Relaxed structures: Sc2Al

The outermost plane of Sc on both faces of a (11-20) film of Sc2Al was replaced by Mg, Ca or Zr. The film has 18 atoms in its cell. They relaxed, at the in-plane lattice that an earlier step gave it.

A (11-20) film of Sc2Al, about 7 Å thick, relaxed in PBE (VASP):
18
Lattice="6.1622 0 0 0 8.4864 0 0 0 17.8944" pbc="T T F"
Sc 1.541 1.328 6.387
Sc 4.622 7.158 6.387
Al 4.622 1.541 6.537
Al 1.541 6.946 6.537
Sc 0 4.243 6.619
Sc 3.081 4.243 6.619
Sc 0 0 8.947
Sc 3.081 0 8.947
Al 1.541 2.734 8.947
Sc 4.622 2.919 8.947
Sc 1.541 5.568 8.947
Al 4.622 5.752 8.947
Sc 0 4.243 11.275
Sc 3.081 4.243 11.275
Al 4.622 1.541 11.357
Al 1.541 6.946 11.357
Sc 1.541 1.328 11.507
Sc 4.622 7.158 11.507

A (11-20) film of Sc2Al, about 7 Å thick, with Mg for the outermost Sc, relaxed in PBE (VASP):
18
Lattice="6.1622 0 0 0 8.4864 0 0 0 18.1202" pbc="T T F"
Mg 1.541 1.334 6.469
Mg 4.622 7.152 6.469
Al 4.622 1.563 6.669
Al 1.541 6.923 6.669
Sc 0 4.243 6.757
Sc 3.081 4.243 6.757
Sc 0 0 9.06
Sc 3.081 0 9.06
Al 1.541 2.727 9.06
Sc 4.622 2.942 9.06
Sc 1.541 5.544 9.06
Al 4.622 5.76 9.06
Sc 0 4.243 11.363
Sc 3.081 4.243 11.363
Al 4.622 1.563 11.451
Al 1.541 6.923 11.451
Mg 1.541 1.334 11.651
Mg 4.622 7.152 11.651

A (11-20) film of Sc2Al, about 7 Å thick, with Ca for the outermost Sc, relaxed in PBE (VASP):
18
Lattice="6.1622 0 0 0 8.4864 0 0 0 18.1202" pbc="T T F"
Ca 1.541 1.273 6.03
Ca 4.622 7.214 6.03
Al 4.622 1.694 6.643
Al 1.541 6.793 6.643
Sc 0 4.243 6.806
Sc 3.081 4.243 6.806
Sc 0 0 9.06
Sc 3.081 0 9.06
Al 1.541 2.694 9.06
Sc 4.622 2.945 9.06
Sc 1.541 5.542 9.06
Al 4.622 5.792 9.06
Sc 0 4.243 11.314
Sc 3.081 4.243 11.314
Al 4.622 1.694 11.477
Al 1.541 6.793 11.477
Ca 1.541 1.273 12.09
Ca 4.622 7.214 12.09

A (11-20) film of Sc2Al, about 7 Å thick, with Zr for the outermost Sc, relaxed in PBE (VASP):
18
Lattice="6.1622 0 0 0 8.4864 0 0 0 18.1202" pbc="T T F"
Al 4.622 1.51 6.598
Al 1.541 6.976 6.598
Zr 1.541 1.339 6.659
Sc 0 4.243 6.725
Sc 3.081 4.243 6.725
Zr 4.622 7.147 6.659
Sc 0 0 9.06
Sc 3.081 0 9.06
Al 1.541 2.837 9.06
Sc 4.622 2.834 9.06
Al 4.622 5.649 9.06
Sc 1.541 5.653 9.06
Sc 0 4.243 11.395
Sc 3.081 4.243 11.395
Zr 1.541 1.339 11.462
Al 4.622 1.51 11.522
Al 1.541 6.976 11.522
Zr 4.622 7.147 11.462
